Relaxed structures: KTaN2

One point defect at a time was put into KTaN2: K vacancy; Ta vacancy; O interstitial. The perfect cell has 32 atoms. Its lattice was held, and the atoms relaxed.

KTaN2 (I-42d), relaxed in r2SCAN+D3(BJ)-ATM:
{"group": "I-42d", "cell": {"a": 5.813, "c": 8.579}, "sites": [["K", "4a", 0, 0, 0], ["N", "8d", 0.1173, 0.25, 0.625], ["Ta", "4b", 0, 0, 0.5]]}

A neutral K vacancy in KTaN2 (I-42d), 32-atom cell, spin-polarized, relaxed in r2SCAN:
{"group": "I-4", "cell": {"a": 8.249, "c": 17.257}, "sites": [["K", "2b", 0, 0, 0.5], ["K", "2c", 0, 0.5, 0.25], ["K", "2d", 0, 0.5, 0.75], ["K", "8g", 0.2306, 0.2358, 0.8871], ["N", "8g", 0.067, 0.8177, 0.3155], ["N", "8g", 0.0694, 0.3216, 0.0633], ["N", "8g", 0.0697, 0.3189, 0.5622], ["N", "8g", 0.071, 0.8189, 0.8089], ["Ta", "4e", 0, 0, 0.2534], ["Ta", "4f", 0, 0.5, 0.0003], ["Ta", "8g", 0.248, 0.7517, 0.8752]]}

A neutral K vacancy in KTaN2 (I-42d), 32-atom cell, spin-polarized, relaxed in PBEsol:
{"group": "I-4", "cell": {"a": 8.192, "c": 17.283}, "sites": [["K", "2b", 0, 0, 0.5], ["K", "2c", 0, 0.5, 0.25], ["K", "2d", 0, 0.5, 0.75], ["K", "8g", 0.2304, 0.2356, 0.8871], ["N", "8g", 0.0651, 0.8158, 0.3154], ["N", "8g", 0.0677, 0.3201, 0.0634], ["N", "8g", 0.0679, 0.3169, 0.5621], ["N", "8g", 0.0691, 0.8172, 0.8091], ["Ta", "4e", 0, 0, 0.2534], ["Ta", "4f", 0, 0.5, 0.0003], ["Ta", "8g", 0.2481, 0.7515, 0.8751]]}

A neutral K vacancy in KTaN2 (I-42d), 32-atom cell, spin-polarized, relaxed in r2SCAN+D3(BJ)-ATM:
{"group": "I-4", "cell": {"a": 8.221, "c": 17.158}, "sites": [["K", "2b", 0, 0, 0.5], ["K", "2c", 0, 0.5, 0.25], ["K", "2d", 0, 0.5, 0.75], ["K", "8g", 0.232, 0.2369, 0.8861], ["N", "8g", 0.0652, 0.8161, 0.3158], ["N", "8g", 0.0676, 0.32, 0.0634], ["N", "8g", 0.0682, 0.3174, 0.5623], ["N", "8g", 0.0697, 0.8172, 0.8085], ["Ta", "4e", 0, 0, 0.2536], ["Ta", "4f", 0, 0.5, 0.0003], ["Ta", "8g", 0.2478, 0.7518, 0.8752]]}

A neutral Ta vacancy in KTaN2 (I-42d), 32-atom cell, spin-polarized, relaxed in r2SCAN:
{"group": "I-4", "cell": {"a": 8.249, "c": 17.257}, "sites": [["K", "4e", 0, 0, 0.2483], ["K", "4f", 0, 0.5, 0.0008], ["K", "8g", 0.2144, 0.7732, 0.3993], ["N", "8g", 0.0504, 0.8148, 0.0639], ["N", "8g", 0.0573, 0.3181, 0.8154], ["N", "8g", 0.0668, 0.3174, 0.3127], ["N", "8g", 0.0882, 0.7902, 0.5588], ["Ta", "2a", 0, 0, 0], ["Ta", "2c", 0, 0.5, 0.25], ["Ta", "2d", 0, 0.5, 0.75], ["Ta", "8g", 0.2362, 0.7584, 0.1273]]}

A neutral Ta vacancy in KTaN2 (I-42d), 32-atom cell, spin-polarized, relaxed in PBEsol:
{"group": "I-4", "cell": {"a": 8.192, "c": 17.283}, "sites": [["K", "4e", 0, 0, 0.2413], ["K", "4f", 0, 0.5, 0.5084], ["K", "8g", 0.2018, 0.7823, 0.4027], ["N", "8g", 0.0441, 0.8126, 0.0644], ["N", "8g", 0.0599, 0.3207, 0.8168], ["N", "8g", 0.0632, 0.3137, 0.3116], ["N", "8g", 0.0984, 0.7961, 0.5555], ["Ta", "2a", 0, 0, 0], ["Ta", "2c", 0, 0.5, 0.25], ["Ta", "2d", 0, 0.5, 0.75], ["Ta", "8g", 0.2346, 0.7543, 0.1259]]}

A neutral Ta vacancy in KTaN2 (I-42d), 32-atom cell, spin-polarized, relaxed in r2SCAN+D3(BJ)-ATM:
{"group": "I-4", "cell": {"a": 8.221, "c": 17.158}, "sites": [["K", "4e", 0, 0, 0.2461], ["K", "4f", 0, 0.5, 0.001], ["K", "8g", 0.2163, 0.7749, 0.3982], ["N", "8g", 0.0484, 0.8139, 0.0644], ["N", "8g", 0.0582, 0.3183, 0.8159], ["N", "8g", 0.0645, 0.3157, 0.3129], ["N", "8g", 0.0889, 0.7916, 0.5566], ["Ta", "2a", 0, 0, 0], ["Ta", "2c", 0, 0.5, 0.25], ["Ta", "2d", 0, 0.5, 0.75], ["Ta", "8g", 0.2367, 0.7566, 0.1267]]}

A neutral O interstitial in KTaN2 (I-42d), 32-atom cell, relaxed in r2SCAN:
33
Lattice="5.833 -5.833 0 5.833 5.833 0 -5.833 0 8.6285" pbc="T T T"
K 5.671 5.718 0.294
N 8.106 -1.407 0.863
N 2.245 -1.444 0.984
N 3.514 -4.325 1.206
N 3.55 1.466 1.184
K 5.873 -2.859 2.048
Ta 8.619 -0.016 2.123
Ta 2.805 -0.017 2.165
K 5.825 2.938 2.214
N 1.244 0.614 3.114
N 7.042 0.569 3.063
N 4.158 5.165 3.309
N 4.144 -0.686 3.395
K 2.914 -3.073 4.232
Ta -0.139 -0.028 4.309
Ta 5.709 -0.047 4.314
K 2.914 2.814 4.362
N 0.526 -1.528 5.299
N 6.441 -1.513 5.322
N -0.685 1.397 5.5
N 5.172 1.429 5.467
K 2.877 -0.171 6.447
Ta 0.087 -2.983 6.496
K -2.992 -0.152 6.538
Ta 0.097 2.863 6.485
N 2.06 -3.412 6.901
N 1.694 2.227 7.35
N -1.266 -2.281 7.708
N -1.161 3.485 7.822
O 1.165 -3.992 8.033
Ta -2.839 -2.919 8.617
K -0.055 0.105 8.598
Ta -2.8 2.898 8.612

A neutral O interstitial in KTaN2 (I-42d), 32-atom cell, relaxed in PBEsol:
33
Lattice="5.7925 -5.7925 0 5.7925 5.7925 0 -5.7925 0 8.6413" pbc="T T T"
K 5.652 5.654 0.313
N 8.012 -1.422 0.894
N 2.204 -1.471 1.025
N 3.547 1.423 1.144
N 9.313 1.463 1.177
K 5.811 -2.843 2.06
Ta 8.571 -0.03 2.128
Ta 2.801 -0.031 2.168
K 5.765 2.898 2.214
N 1.263 0.637 3.126
N 7.024 0.599 3.087
N 4.159 5.1 3.301
N 4.146 -0.702 3.387
K 2.875 -3.039 4.254
Ta -0.124 -0.012 4.311
Ta 5.684 -0.027 4.324
K 2.874 2.801 4.365
N 0.551 -1.477 5.347
N 6.427 -1.468 5.359
N 5.106 1.457 5.443
N -0.705 1.423 5.47
Ta 0.077 -2.948 6.507
K -2.938 -0.159 6.527
K 2.875 -0.152 6.471
Ta 0.083 2.861 6.492
N 2.034 -3.427 6.916
N 1.654 2.19 7.375
N -1.28 -2.243 7.716
N -1.183 3.496 7.814
O 1.128 -3.972 8.038
Ta -2.831 -2.914 8.634
K -0.042 0.093 8.598
Ta -2.798 2.868 8.62

A neutral O interstitial in KTaN2 (I-42d), 32-atom cell, relaxed in r2SCAN+D3(BJ)-ATM:
33
Lattice="5.8129 -5.8129 0 5.8129 5.8129 0 -5.8129 0 8.5788" pbc="T T T"
K 5.614 5.738 0.268
N 8.092 -1.337 0.794
N 2.238 -1.369 0.907
N 3.502 -4.24 1.269
N 3.539 1.534 1.255
K 5.886 -2.827 2.042
Ta 8.565 0.016 2.109
Ta 2.768 0.014 2.153
K 5.839 2.961 2.191
N 6.959 0.568 3.013
N 1.184 0.618 3.076
N 4.084 5.147 3.317
N 4.072 -0.689 3.399
K 2.936 -3.084 4.21
Ta -0.164 -0.061 4.286
Ta 5.664 -0.08 4.287
K 2.942 2.781 4.332
N 0.525 -1.602 5.189
N 6.419 -1.581 5.219
N -0.677 1.316 5.543
N 5.159 1.348 5.509
K 2.829 -0.189 6.393
Ta 0.121 2.82 6.448
Ta 0.108 -2.999 6.459
K -3.017 -0.168 6.494
N 2.086 -3.4 6.854
N 1.735 2.212 7.297
N -1.217 -2.261 7.676
N -1.112 3.471 7.792
O 1.21 -3.983 7.999
Ta -2.805 -2.88 8.569
K -0.086 0.126 8.569
Ta -2.768 2.916 8.566
